Relaxed structures: Hf8CN7

One point defect at a time was put into Hf8CN7: N vacancy (site 3 of 5); N vacancy (site 4 of 5). The perfect cell has 32 atoms. Its lattice was held, and the atoms relaxed.

A neutral N vacancy (site 3 of 5) in Hf8CN7 (P2/m), 32-atom cell, relaxed in r2SCAN:
{"group": "C2/m", "cell": {"a": 10.927, "b": 6.314, "c": 12.172, "beta": 116.61}, "sites": [["C", "4e", 0.25, 0.25, 0], ["Hf", "4i", 0.1067, 0.5, 0.8737], ["Hf", "4i", 0.1068, 0, 0.8794], ["Hf", "4i", 0.1457, 0.5, 0.6243], ["Hf", "4i", 0.1461, 0, 0.6251], ["Hf", "8j", 0.1032, 0.2501, 0.3737], ["Hf", "8j", 0.1477, 0.2448, 0.1263], ["N", "2a", 0, 0, 0], ["N", "4h", 0, 0.2507, 0.5], ["N", "4i", 0.1234, 0.5, 0.2452], ["N", "4i", 0.1258, 0, 0.2524], ["N", "4i", 0.2491, 0.5, 0.4987], ["N", "8j", 0.1245, 0.2487, 0.7467]]}

A neutral N vacancy (site 3 of 5) in Hf8CN7 (P2/m), 32-atom cell, relaxed in PBEsol:
{"group": "C2/m", "cell": {"a": 10.866, "b": 6.279, "c": 12.097, "beta": 116.65}, "sites": [["C", "4e", 0.25, 0.25, 0], ["Hf", "4i", 0.1063, 0.5, 0.8731], ["Hf", "4i", 0.1063, 0, 0.8786], ["Hf", "4i", 0.1458, 0.5, 0.6245], ["Hf", "4i", 0.1464, 0, 0.6256], ["Hf", "8j", 0.1032, 0.2502, 0.3736], ["Hf", "8j", 0.1478, 0.2449, 0.1267], ["N", "2a", 0, 0, 0], ["N", "4h", 0, 0.2504, 0.5], ["N", "4i", 0.1234, 0.5, 0.2452], ["N", "4i", 0.1261, 0, 0.2523], ["N", "4i", 0.2493, 0.5, 0.4989], ["N", "8j", 0.1247, 0.2491, 0.7471]]}

A neutral N vacancy (site 4 of 5) in Hf8CN7 (P2/m), 32-atom cell, relaxed in r2SCAN:
31
Lattice="5.4634 3.1571 0.0027 -5.4634 3.1571 -0.0027 0.0054 3.1571 10.8826" pbc="T T T"
C 0.002 0.002 -0.001
C 0.002 3.155 -0.001
N -2.728 4.736 0.064
Hf 0.9 1.579 1.324
Hf -1.8 3.137 1.328
Hf 3.664 3.177 1.331
Hf 0.91 4.736 1.354
N 2.743 4.736 2.736
N -0.01 3.158 2.752
N -0.01 6.313 2.752
Hf 1.801 3.19 4.104
Hf -0.883 4.736 4.097
Hf 4.556 4.736 4.062
Hf 1.801 6.281 4.104
N -0.003 3.152 5.444
N -2.733 4.736 5.375
N -0.003 6.32 5.444
N 2.737 4.736 5.453
Hf -1.816 3.158 6.777
Hf -4.553 4.736 6.78
Hf 0.911 4.736 6.806
Hf -1.816 6.313 6.777
N 0.015 3.159 8.13
N -2.739 4.736 8.132
N 0.015 6.312 8.13
N 2.72 4.736 8.163
Hf -0.904 4.736 9.543
Hf -3.634 6.315 9.557
Hf 1.829 6.314 9.56
Hf -0.906 7.893 9.556
N -2.727 4.736 10.87

A neutral N vacancy (site 4 of 5) in Hf8CN7 (P2/m), 32-atom cell, relaxed in PBEsol:
31
Lattice="5.4332 3.1397 0.0018 -5.4332 3.1397 -0.0018 0.0036 3.1397 10.812" pbc="T T T"
C 0.001 0.003 0
C 0.001 3.137 0
N -2.713 4.71 0.064
Hf 0.895 1.57 1.317
Hf -1.792 3.119 1.318
Hf 3.641 3.161 1.32
Hf 0.906 4.71 1.348
N -0.011 3.141 2.732
N 2.726 4.71 2.718
N -0.011 6.278 2.732
Hf 4.53 4.71 4.035
Hf 1.791 3.171 4.079
Hf -0.88 4.71 4.073
Hf 1.791 6.248 4.079
N -2.719 4.71 5.34
N -0.002 3.137 5.408
N 2.719 4.71 5.416
N -0.002 6.282 5.408
Hf -1.808 3.141 6.735
Hf -4.528 4.71 6.739
Hf -1.808 6.278 6.735
Hf 0.906 4.71 6.765
N 0.012 3.14 8.08
N -2.725 4.71 8.081
N 2.706 4.71 8.107
N 0.012 6.279 8.08
Hf -0.902 4.71 9.475
Hf -3.614 6.28 9.492
Hf 1.819 6.279 9.494
Hf -0.904 7.849 9.488
N -2.712 4.71 10.802
